Trigonal Hf4Ti3CN6 from first principles

The starting structure is that of HfN (Fm-3m), with 3/7 of the Hf replaced by Ti and 1/7 of the N replaced by C in one ordered arrangement.

Method
Structure relaxed by r2SCAN in our DFT code. Relaxed separately: the machine-learned potential PET-OMAD-S and the hybrid HSE06 (our DFT code).

Computing times, on virtual CPUs of a shared AMD EPYC server
Method | k-points | One run
r2SCAN (our DFT code) | 11×11×11 | 2.9 min on 2 CPUs
r2SCAN (VASP) | 11×11×11 | not given
v2-sregTM (VASP) | 11×11×11 | not given
r2SCAN+SOC (our DFT code) | 11×11×11 | 5 min on 6 CPUs
HSE06 (our DFT code) | 10×10×10 | 81 s on 16 CPUs
PET-OMAD-S | n/a | under 1 s on 1 CPU
One run is the wall time to compute the 14-atom cell from scratch, at fixed geometry with those k-points, plus any analysis of its bands, orbitals and charges, which differs between methods.

The formation energy's elemental references include diamond-cubic C. HSE06 tends to make a metal's bands too wide and its moments too large, so a GGA is often nearer to measurement. The density of states is a broadened average over interpolated bands, and can be 20% or more from the value at the Fermi level itself.

Structure
The crystal is trigonal (R3m). Its primitive cell in extended XYZ format, in Å:
14
Lattice="1.5738 2.7259 0 -1.5738 2.7259 0 0 -1.8173 17.753" pbc="T T T"
C 0 3.635 6.229
N 0 1.817 16.518
N 0 3.635 13.958
N 0 0 11.525
N 0 1.817 8.944
N 0 0 3.744
N 0 1.817 1.205
Ti 0 3.635 17.732
Ti 0 1.817 12.72
Ti 0 1.817 5.055
Hf 0 0 15.242
Hf 0 3.635 10.269
Hf 0 0 7.524
Hf 0 3.635 2.482

Properties
Property | r2SCAN | PET-OMAD-S | HSE06
Formation energy (eV/atom) | −1.792 | −1.810 | −1.676
Bulk modulus (GPa) | n/a | 254 | n/a
Density of states within 0.4 eV of E_F (states/eV per atom) | 0.34 | n/a | 0.28

Stability
At 0 K, PET-OMAD-S finds no imaginary vibration in a supercell of 56 atoms.